Y3ZrB8 (P6/mmm)

Y3ZrB8 was derived from YB2 (P6/mmm) by replacing 25% of the Y by Zr in an ordered pattern.

We optimised the atoms and lattice with plane-wave PBEsol in VASP, keeping the symmetry. For comparison we relaxed it with the machine-learned potential PET-OMAD-S.

Computing times, on virtual CPUs of a shared server
Method | k-points | One run
PBEsol (VASP) | 8×6×6 | 2.3 min on 1 CPU
PET-OMAD-S | n/a | under 1 s on 1 CPU
One run is the wall time to compute the 12-atom cell from scratch, at fixed geometry with those k-points, plus any analysis of its bands, orbitals and charges, which differs between methods.

The thermal expansion is from quasi-harmonic theory to first order, for the perfect crystal. Against 85 measured crystals, PBEsol's mean coefficient was typically 8% off in insulators and 12% in metals, mostly too low, and one time in ten a quarter off or more. The phonons were computed in supercells, with k-meshes of their own and a smearing of 0.3 eV. The learned potential's expansion is only a rough guide: typically 10% off PBEsol's, and at times a third or more. A metal's electrons add a small part, which the learned potential leaves out. The heat capacity is that of harmonic phonons and any free electrons at the static lattice, with the work of expansion. Against 97 measured crystals, PBEsol's heat capacity was typically 1.5% off, and one time in ten 5% or more.

data_Y3ZrB8
_symmetry_space_group_name_H-M 'P6/mmm'
_symmetry_Int_Tables_number 191
_cell_length_a 6.499
_cell_length_b 6.499
_cell_length_c 3.726
_cell_angle_alpha 90
_cell_angle_beta 90
_cell_angle_gamma 120
loop_
_atom_site_label
_atom_site_fract_x
_atom_site_fract_y
_atom_site_fract_z
B1 0.1626 0.3252 0.5
B2 0.3333 0.6667 0.5
Zr1 0 0 0
Y1 0 0.5 0

Property | PBEsol | PET-OMAD-S
Formation energy (eV/atom) | −0.727 | −0.737
Volume per atom (Å³) | 11.36 | 11.33
Mean linear thermal expansion coefficient at 300 K (10⁻⁶/K) | 5.74 | 7.56
Heat capacity at constant pressure at 300 K (J/(K·mol of atoms)) | 17.7 | 17.6

It has no band gap in PBEsol, and the states at the Fermi level are mainly Y d, B p and Zr d.

At 0 K, PBEsol finds no imaginary vibration at the zone centre. Its PBEsol energy of mixing from YB2 and ZrB2 in the P6/mmm structure is +16 meV/atom.